Relaxed structures: Cd2Zn2SSe3

In Cd2Zn2SSe3, every Zn atom was replaced by Be or Mg. Each began in the structure of Cd2Zn2SSe3, and the atoms and the lattice relaxed within its symmetry.

Cd2Zn2SSe3 (Amm2), relaxed in HSE06 (our DFT code):
{"group": "Amm2", "cell": {"a": 4.109, "b": 8.267, "c": 11.811}, "sites": [["Cd", "4d", 0, 0.2431, 0.2533], ["S", "2a", 0, 0, 0.3869], ["Se", "2a", 0, 0, 0.8849], ["Se", "4e", 0.5, 0.2491, 0.6135], ["Zn", "2b", 0.5, 0, 0.0006], ["Zn", "2b", 0.5, 0, 0.4941]]}

Cd2Zn2SSe3 (Amm2), relaxed in r2SCAN-L (VASP):
{"group": "Amm2", "cell": {"a": 4.095, "b": 8.257, "c": 11.848}, "sites": [["Cd", "4d", 0, 0.2414, 0.2535], ["S", "2a", 0, 0, 0.3892], ["Se", "2a", 0, 0, 0.8848], ["Se", "4e", 0.5, 0.2497, 0.6121], ["Zn", "2b", 0.5, 0, 0.4951], ["Zn", "2b", 0.5, 0, 0.9998]]}

Cd2Zn2SSe3 (Amm2), relaxed in CAM-B3LYP (our DFT code):
{"group": "Amm2", "cell": {"a": 4.112, "b": 8.271, "c": 11.821}, "sites": [["Cd", "4d", 0, 0.2435, 0.2531], ["S", "2a", 0, 0, 0.3866], ["Se", "2a", 0, 0, 0.8848], ["Se", "4e", 0.5, 0.2493, 0.6137], ["Zn", "2b", 0.5, 0, 0.0005], ["Zn", "2b", 0.5, 0, 0.4944]]}

Cd2Be2SSe3 (Amm2), relaxed in PBEsol (our DFT code):
{"group": "Amm2", "cell": {"a": 3.815, "b": 7.712, "c": 11.502}, "sites": [["Be", "2b", 0.5, 0, 0.0002], ["Be", "2b", 0.5, 0, 0.4943], ["Cd", "4d", 0, 0.242, 0.2535], ["S", "2a", 0, 0, 0.4007], ["Se", "2a", 0, 0, 0.8972], ["Se", "4e", 0.5, 0.25, 0.1003]]}

Cd2Be2SSe3 (Amm2), relaxed in r2SCAN (our DFT code):
{"group": "Amm2", "cell": {"a": 3.842, "b": 7.765, "c": 11.617}, "sites": [["Be", "2b", 0.5, 0, 0.0001], ["Be", "2b", 0.5, 0, 0.4946], ["Cd", "4d", 0, 0.2423, 0.2534], ["S", "2a", 0, 0, 0.4005], ["Se", "2a", 0, 0, 0.897], ["Se", "4e", 0.5, 0.2498, 0.1005]]}

Cd2Mg2SSe3 (Amm2), relaxed in PBEsol (our DFT code):
{"group": "Amm2", "cell": {"a": 4.211, "b": 8.431, "c": 11.8}, "sites": [["Cd", "4d", 0, 0.2437, 0.2531], ["Mg", "2b", 0.5, 0, 0.0015], ["Mg", "2b", 0.5, 0, 0.4917], ["S", "2a", 0, 0, 0.38], ["Se", "2a", 0, 0, 0.8795], ["Se", "4e", 0.5, 0.2477, 0.6205]]}

Cd2Mg2SSe3 (Amm2), relaxed in r2SCAN-L (VASP):
{"group": "Amm2", "cell": {"a": 4.22, "b": 8.469, "c": 11.891}, "sites": [["Cd", "4d", 0, 0.2432, 0.2532], ["Mg", "2b", 0.5, 0, 0.001], ["Mg", "2b", 0.5, 0, 0.4925], ["S", "2a", 0, 0, 0.3832], ["Se", "2a", 0, 0, 0.8816], ["Se", "4e", 0.5, 0.2482, 0.6176]]}

Cd2Mg2SSe3 (Amm2), relaxed in CAM-B3LYP (our DFT code):
{"group": "Amm2", "cell": {"a": 4.226, "b": 8.475, "c": 11.915}, "sites": [["Cd", "4d", 0, 0.2442, 0.2529], ["Mg", "2b", 0.5, 0, 0.0011], ["Mg", "2b", 0.5, 0, 0.4928], ["S", "2a", 0, 0, 0.3815], ["Se", "2a", 0, 0, 0.8807], ["Se", "4e", 0.5, 0.2486, 0.6191]]}
